Computed properties of Ir3In (I4/mmm)

This crystal was modelled from Pd3In (I4/mmm) by replacing Pd by Ir.

How was it computed?
Structure relaxed by r2SCAN in our DFT code. Relaxed separately: PBEsol (our DFT code).

Computing times, on virtual CPUs of a shared AMD EPYC server
Method | k-points | One run
r2SCAN (our DFT code) | 12×12×12 | 46 s on 1 CPU
PBEsol (our DFT code) | 12×12×12 | 27 s on 1 CPU
r2SCAN+rVV10 (VASP) | 12×12×12 | not given
HSE06 (our DFT code) | 10×10×10 | 58 s on 6 CPUs
One run is the wall time to compute the 4-atom cell from scratch, at fixed geometry with those k-points, plus any analysis of its bands, orbitals and charges, which differs between methods.

The plasma energy is the unscreened one, from the bands' slopes on the Fermi surface, which was sampled on a fine grid of its own, and not on the k-mesh. It is not the plasmon's energy, which is shifted by transitions between bands. Among metals that have been measured, Drude fits to optical data mostly come within 10% of such values for simple and noble metals. They are up to about 40% lower for transition metals and their compounds, and lower still for strongly correlated ones. The mean over directions is a root mean square. Spin-orbit coupling can matter with Ir: in tests on metals with 5d elements, it lowered the plasma energy by 5% typically and 17% at most. The resistivity is only the part that phonons cause in a perfect, ordered crystal, by the Boltzmann equation with harmonic phonons and no thermal expansion. In tests, half of 74 compounds measured 1.1 to 2 times r2SCAN's value, or 1.2 to 2.1 times PBEsol's, in part from their defects. A quarter measured more, carbides often several times as much, and a few about a third less than was computed. Spin-orbit coupling is left out, and can matter with Ir: in tests with Ta, W, Re, Ir and Pt, leaving it out put the resistivity 4 to 36% low. The mean over directions is the inverse of the mean conductivity, and is near a polycrystal's value.

Where are the atoms?
The crystal is tetragonal (I4/mmm). Its primitive cell in POSCAR format:
Ir3In
1.0
-1.9963 1.9963 3.8612
1.9963 -1.9963 3.8612
1.9963 1.9963 -3.8612
Ir In
3 1
Direct
0 0 0
0.75 0.25 0.5
0.25 0.75 0.5
0.5 0.5 0

What does the calculation predict?
Property | Method and value
Formation energy (eV/atom) | r2SCAN gives 0.038, PBEsol gives 0.101
Volume per atom (Å³) | r2SCAN gives 15.39, PBEsol gives 15.19
Resistivity from phonons at 300 K (mean over directions), in μΩ cm | r2SCAN gives 34.0, PBEsol gives 36.7
Drude plasma energy (mean over directions), in eV | r2SCAN gives 2.86, PBEsol gives 2.91

It has no band gap in r2SCAN, and the states at the Fermi level are mainly Ir d. It has none in HSE06 either.

What is known of its stability?
At 0 K, r2SCAN finds no imaginary vibration in a supercell of 256 atoms. In r2SCAN it is unstable against its elements.